Relaxed structures: Al2PAs

One point defect at a time was put into Al2PAs: P vacancy (site 1 of 2); As vacancy (site 2 of 2). The perfect cell has 24 atoms. Its lattice was held, and the atoms relaxed.

Al2PAs (P-4m2), relaxed in PBEsol (VASP):
{"group": "P-4m2", "cell": {"a": 3.944, "c": 16.709}, "sites": [["Al", "2g", 0, 0.5, 0.2407], ["Al", "2g", 0, 0.5, 0.5865], ["Al", "2g", 0, 0.5, 0.9199], ["As", "1d", 0, 0, 0.5], ["As", "2f", 0.5, 0.5, 0.3271], ["P", "1b", 0.5, 0.5, 0], ["P", "2e", 0, 0, 0.1604]]}

A neutral P vacancy (site 1 of 2) in Al2PAs (P-4m2), 24-atom cell, spin-polarized, relaxed in PBEsol (VASP):
23
Lattice="-3.9436 3.9436 0 -3.9436 -3.9436 0 3.9436 0 16.7091" pbc="T T T"
Al -3.947 -2.156 1.196
Al -3.947 1.837 1.273
P -3.947 -0.16 2.601
P -0.003 -0.123 2.63
Al -5.91 -0.083 3.984
Al -1.984 -0.083 3.984
As -1.962 -2.036 5.468
As -1.988 1.908 5.468
Al -3.947 -1.958 6.916
Al -3.947 1.982 6.96
As -3.947 0.008 8.425
As -0.003 0.054 8.422
Al -1.973 0.097 9.9
Al 1.966 0.097 9.9
As -1.78 -1.858 11.413
As -2.171 2.085 11.413
Al -0.003 2.587 12.299
Al -0.003 -1.449 13.336
P -3.947 0.154 14.04
Al -1.894 -0.257 15.175
Al 1.887 -0.257 15.175
P -1.928 1.736 16.573
P 1.922 1.736 16.573

A neutral As vacancy (site 2 of 2) in Al2PAs (P-4m2), 24-atom cell, spin-polarized, relaxed in PBEsol (VASP):
23
Lattice="-3.9436 3.9436 0 -3.9436 -3.9436 0 3.9436 0 16.7091" pbc="T T T"
P -5.887 -1.979 0.01
P -5.887 1.984 0.01
Al -3.895 -1.984 1.395
Al -3.895 1.989 1.395
P -3.85 0.002 2.746
P 0.127 0.002 2.795
Al -1.877 0.002 4.121
Al -5.747 0.002 4.196
As -1.73 -1.923 5.645
As -1.73 1.928 5.645
Al -3.674 -2.127 7.154
Al -3.674 2.132 7.154
As -4.085 0.002 8.335
Al 1.404 0.002 9.113
Al -2.566 0.002 10.182
As -2.109 -2.176 11.064
As -2.109 2.181 11.064
Al -0.116 -1.975 12.582
Al -0.116 1.98 12.582
P -3.98 0.002 13.966
P -0.08 0.002 13.955
Al 1.931 0.002 15.329
Al -2.007 0.002 15.364
